Orthorhombic Hf3NbCN3 from first principles

This crystal was modelled from Hf3TiCN3 (Amm2; itself made from HfN by substitution) by replacing Ti by Nb.

Structure relaxed by r2SCAN in our DFT code. Relaxed separately: the hybrid HSE06 (our DFT code), the hybrid HISS+SOC (our DFT code) and the machine-learned potential MACE-MPA-0.

Computing times, on virtual CPUs of a shared AMD EPYC server
Method | k-points | One run
r2SCAN (our DFT code) | 11×7×7 | 82 s on 1 CPU
r2SCAN (VASP) | 11×7×7 | not given
r2SCAN+D3(BJ)-ATM (our DFT code) | 11×7×7 | 65 s on 1 CPU
HSE06 (our DFT code) | 9×6×6 | 99 s on 4 CPUs
HISS+SOC (our DFT code) | 9×6×6 | 4.2 min on 16 CPUs
MACE-MPA-0 | n/a | under 1 s on 1 CPU
PBEsol+DMFT (w2dynamics) | 12×8×8 | not given
One run is the wall time to compute the 8-atom cell from scratch, at fixed geometry with those k-points, plus any analysis of its bands, orbitals and charges, which differs between methods. DMFT's k-points and times are for primitive cells, which can have fewer atoms, and one run covers its bands and all the iterations of its loop.

The formation energy's elemental references include diamond-cubic C. HSE06 tends to make a metal's bands too wide and its moments too large, so a GGA is often nearer to measurement. HISS+SOC tends to make a metal's bands too wide and its moments too large, so a GGA is often nearer to measurement. HISS is a doubly range-separated hybrid on PBE, with exact exchange only at middle range. The density of states is a broadened average over interpolated bands, and can be 20% or more from the value at the Fermi level itself. The k-mesh alone can make changes of about 3% in the density of states, so its trend here is hardly resolved.

Method | Formation energy (eV/atom) | Volume per atom (Å³) | Bulk modulus (GPa) | Density of states at E_F (states/eV per atom)
r2SCAN | −1.573 | 11.61 | n/a | 0.30
HSE06 | −1.476 | 11.53 | n/a | 0.23
HISS+SOC | n/a | 11.44 | n/a | 0.22
MACE-MPA-0 | −1.471 | 11.61 | 276 | n/a

It has no band gap in r2SCAN, and the states at the Fermi level are mainly Nb d and Hf d. It has none in HSE06 or HISS+SOC either. Dynamical mean-field theory (PBEsol+DMFT in w2dynamics; U = 3.1 eV and J = 0.48 eV on Nb d; a static U of 6 eV on N p) describes the paramagnet at 600 K. Such results depend on U and J, and some true Mott insulators stay metals. The paramagnet is a Fermi liquid. It has a mass enhancement of 1.1 and no large unscreened d moment.

At 0 K, MACE-MPA-0 finds no imaginary vibration in a supercell of 16 atoms.

The crystal is orthorhombic (Amm2). Its primitive cell in extended XYZ format, in Å:
8
Lattice="3.2003 0 0 0 3.2042 4.5295 0 -3.2042 4.5295" pbc="T T T"
C 0 0 6.802
N 0 0 2.245
N 1.6 1.634 4.535
N 1.6 -1.634 4.535
Nb 0 0 4.603
Hf 0 0 9.008
Hf 1.6 -1.589 6.783
Hf 1.6 1.589 6.783